Relaxed structures: W2Ru5Co

In W2Ru5Co, every Co atom was replaced by Al, Ni or Pt. Each began in the structure of W2Ru5Co, and the atoms and the lattice relaxed within its symmetry.

W2Ru5Co (Amm2), relaxed in PBEsol (our DFT code):
{"group": "Amm2", "cell": {"a": 4.276, "b": 5.397, "c": 9.34}, "sites": [["Co", "2a", 0, 0, 0.1659], ["Ru", "2b", 0.5, 0, 0.8339], ["Ru", "4d", 0, 0.2478, 0.4182], ["Ru", "4e", 0.5, 0.2434, 0.0849], ["W", "2a", 0, 0, 0.6651], ["W", "2b", 0.5, 0, 0.3289]]}

W2Ru5Co (Amm2), relaxed in LDA (VASP):
{"group": "Amm2", "cell": {"a": 4.254, "b": 5.37, "c": 9.301}, "sites": [["Co", "2a", 0, 0, 0.166], ["Ru", "2b", 0.5, 0, 0.834], ["Ru", "4d", 0, 0.2479, 0.4184], ["Ru", "4e", 0.5, 0.243, 0.0848], ["W", "2a", 0, 0, 0.6651], ["W", "2b", 0.5, 0, 0.3286]]}

W2Ru5Co (Amm2), relaxed in OFR2 (VASP):
{"group": "Amm2", "cell": {"a": 4.282, "b": 5.407, "c": 9.355}, "sites": [["Co", "2a", 0, 0, 0.1656], ["Ru", "2b", 0.5, 0, 0.834], ["Ru", "4d", 0, 0.2476, 0.4181], ["Ru", "4e", 0.5, 0.2433, 0.0852], ["W", "2a", 0, 0, 0.6651], ["W", "2b", 0.5, 0, 0.3286]]}

W2Ru5Co (Amm2), relaxed in r2SCAN+rVV10 (our DFT code):
{"group": "Amm2", "cell": {"a": 4.283, "b": 5.408, "c": 9.35}, "sites": [["Co", "2a", 0, 0, 0.1655], ["Ru", "2b", 0.5, 0, 0.8341], ["Ru", "4d", 0, 0.2474, 0.4179], ["Ru", "4e", 0.5, 0.2435, 0.0854], ["W", "2a", 0, 0, 0.6652], ["W", "2b", 0.5, 0, 0.3286]]}

W2Ru5Co (Amm2), relaxed in HSE06 (our DFT code):
{"group": "Amm2", "cell": {"a": 4.27, "b": 5.406, "c": 9.299}, "sites": [["Co", "2a", 0, 0, 0.1634], ["Ru", "2b", 0.5, 0, 0.8349], ["Ru", "4d", 0, 0.247, 0.4172], ["Ru", "4e", 0.5, 0.2432, 0.0865], ["W", "2a", 0, 0, 0.6649], ["W", "2b", 0.5, 0, 0.3293]]}

W2Ru5Co (Amm2), relaxed in HSE12 (our DFT code):
{"group": "Amm2", "cell": {"a": 4.266, "b": 5.398, "c": 9.271}, "sites": [["Co", "2a", 0, 0, 0.1627], ["Ru", "2b", 0.5, 0, 0.8352], ["Ru", "4d", 0, 0.247, 0.4168], ["Ru", "4e", 0.5, 0.243, 0.0868], ["W", "2a", 0, 0, 0.6651], ["W", "2b", 0.5, 0, 0.3297]]}

W2Ru5Ni (Amm2), relaxed in PBEsol (our DFT code):
{"group": "Amm2", "cell": {"a": 4.286, "b": 5.412, "c": 9.322}, "sites": [["Ni", "2a", 0, 0, 0.1655], ["Ru", "2b", 0.5, 0, 0.834], ["Ru", "4d", 0, 0.2477, 0.4179], ["Ru", "4e", 0.5, 0.2419, 0.0842], ["W", "2a", 0, 0, 0.665], ["W", "2b", 0.5, 0, 0.3311]]}

W2Ru5Ni (Amm2), relaxed in r2SCAN+rVV10 (our DFT code):
{"group": "Amm2", "cell": {"a": 4.29, "b": 5.427, "c": 9.329}, "sites": [["Ni", "2a", 0, 0, 0.1652], ["Ru", "2b", 0.5, 0, 0.8341], ["Ru", "4d", 0, 0.2474, 0.4176], ["Ru", "4e", 0.5, 0.2416, 0.0848], ["W", "2a", 0, 0, 0.6649], ["W", "2b", 0.5, 0, 0.331]]}

W2Ru5Ni (Amm2), relaxed in HSE06 (our DFT code):
{"group": "Amm2", "cell": {"a": 4.27, "b": 5.434, "c": 9.292}, "sites": [["Ni", "2a", 0, 0, 0.1641], ["Ru", "2b", 0.5, 0, 0.8343], ["Ru", "4d", 0, 0.2453, 0.4174], ["Ru", "4e", 0.5, 0.2429, 0.0852], ["W", "2a", 0, 0, 0.6653], ["W", "2b", 0.5, 0, 0.331]]}

W2Ru5Ni (Amm2), relaxed in HSE12 (our DFT code):
{"group": "Amm2", "cell": {"a": 4.264, "b": 5.427, "c": 9.269}, "sites": [["Ni", "2a", 0, 0, 0.1639], ["Ru", "2b", 0.5, 0, 0.8344], ["Ru", "4d", 0, 0.2449, 0.4175], ["Ru", "4e", 0.5, 0.2436, 0.0852], ["W", "2a", 0, 0, 0.6653], ["W", "2b", 0.5, 0, 0.3311]]}

W2Ru5Pt (Amm2), relaxed in PBEsol (our DFT code):
{"group": "Amm2", "cell": {"a": 4.343, "b": 5.476, "c": 9.423}, "sites": [["Pt", "2a", 0, 0, 0.1652], ["Ru", "2b", 0.5, 0, 0.8336], ["Ru", "4d", 0, 0.2481, 0.418], ["Ru", "4e", 0.5, 0.249, 0.5811], ["W", "2a", 0, 0, 0.6652], ["W", "2b", 0.5, 0, 0.3378]]}

W2Ru5Pt (Amm2), relaxed in LDA (VASP):
{"group": "Amm2", "cell": {"a": 4.325, "b": 5.453, "c": 9.382}, "sites": [["Pt", "2a", 0, 0, 0.1651], ["Ru", "2b", 0.5, 0, 0.8338], ["Ru", "4d", 0, 0.2485, 0.418], ["Ru", "4e", 0.5, 0.2492, 0.581], ["W", "2a", 0, 0, 0.6653], ["W", "2b", 0.5, 0, 0.3378]]}

W2Ru5Pt (Amm2), relaxed in OFR2 (VASP):
{"group": "Amm2", "cell": {"a": 4.349, "b": 5.488, "c": 9.439}, "sites": [["Pt", "2a", 0, 0, 0.1652], ["Ru", "2b", 0.5, 0, 0.8335], ["Ru", "4d", 0, 0.2479, 0.4179], ["Ru", "4e", 0.5, 0.2491, 0.5812], ["W", "2a", 0, 0, 0.6651], ["W", "2b", 0.5, 0, 0.3379]]}

W2Ru5Pt (Amm2), relaxed in r2SCAN+rVV10 (our DFT code):
{"group": "Amm2", "cell": {"a": 4.349, "b": 5.491, "c": 9.436}, "sites": [["Pt", "2a", 0, 0, 0.1651], ["Ru", "2b", 0.5, 0, 0.8335], ["Ru", "4d", 0, 0.2476, 0.4178], ["Ru", "4e", 0.5, 0.2489, 0.5813], ["W", "2a", 0, 0, 0.665], ["W", "2b", 0.5, 0, 0.3381]]}

W2Ru5Pt (Amm2), relaxed in HSE06 (our DFT code):
{"group": "Amm2", "cell": {"a": 4.331, "b": 5.487, "c": 9.405}, "sites": [["Pt", "2a", 0, 0, 0.1648], ["Ru", "2b", 0.5, 0, 0.8333], ["Ru", "4d", 0, 0.2457, 0.4174], ["Ru", "4e", 0.5, 0.2481, 0.5816], ["W", "2a", 0, 0, 0.6654], ["W", "2b", 0.5, 0, 0.3385]]}

W2Ru5Pt (Amm2), relaxed in HSE12 (our DFT code):
{"group": "Amm2", "cell": {"a": 4.325, "b": 5.476, "c": 9.391}, "sites": [["Pt", "2a", 0, 0, 0.1651], ["Ru", "2b", 0.5, 0, 0.833], ["Ru", "4d", 0, 0.2454, 0.4174], ["Ru", "4e", 0.5, 0.2483, 0.5816], ["W", "2a", 0, 0, 0.6651], ["W", "2b", 0.5, 0, 0.3388]]}

W2Ru5Al (Amm2), held on the lattice of W2Ru5Co, relaxed in r2SCAN (our DFT code):
{"group": "Amm2", "cell": {"a": 4.291, "b": 5.423, "c": 9.374}, "sites": [["Al", "2a", 0, 0, 0.1515], ["Ru", "2b", 0.5, 0, 0.8388], ["Ru", "4d", 0, 0.246, 0.4125], ["Ru", "4e", 0.5, 0.2434, 0.0894], ["W", "2a", 0, 0, 0.6707], ["W", "2b", 0.5, 0, 0.3352]]}
